Trigonal In2Al3As5 from first principles

The starting structure is that of AlAs (F-43m), with 2/5 of the Al replaced by In in one ordered arrangement.

The geometry is from PBEsol (VASP, 450 eV cutoff) under symmetry constraints. Values from the machine-learned potential PET-OMAD-S follow a separate relaxation.

Computing times, on virtual CPUs of a shared server
Method | k-points | One run
PBEsol (VASP) | 7×7×7 | 5.3 min on 2 CPUs
PET-OMAD-S | n/a | under 1 s on 1 CPU
One run is the wall time to compute the 10-atom cell from scratch, at fixed geometry with those k-points, plus any analysis of its bands, orbitals and charges, which differs between methods.

Property | Method and value
Band gap (eV) | PBEsol gives 0.67
Formation energy (eV/atom) | PBEsol gives −0.316, PET-OMAD-S gives −0.316
Volume per atom (Å³) | PBEsol gives 24.94, PET-OMAD-S gives 24.95
Bulk modulus (GPa) | PBEsol gives 65, PET-OMAD-S gives 61

In PBEsol the gap is direct; the valence edge is mainly As p; the conduction edge is mainly As s, In s and Al s.

At 0 K, PBEsol finds no imaginary vibration at the zone centre.

The crystal is trigonal (R3m). Its primitive cell in POSCAR format:
In2Al3As5
1.0
2.0653 3.5772 0
4.1306 0 0
0 2.3848 -16.8764
Al As In
3 5 2
Direct
0.1996 0.4002 0.2006
0.5969 0.2015 0.6046
0.8027 0.5987 0.796
0.2963 0.3518 0.0555
0.5033 0.7483 0.245
0.6936 0.1532 0.4597
0.9001 0.5499 0.6498
0.1061 0.947 0.8409
0.0021 0.9989 0.9969
0.3993 0.8004 0.4011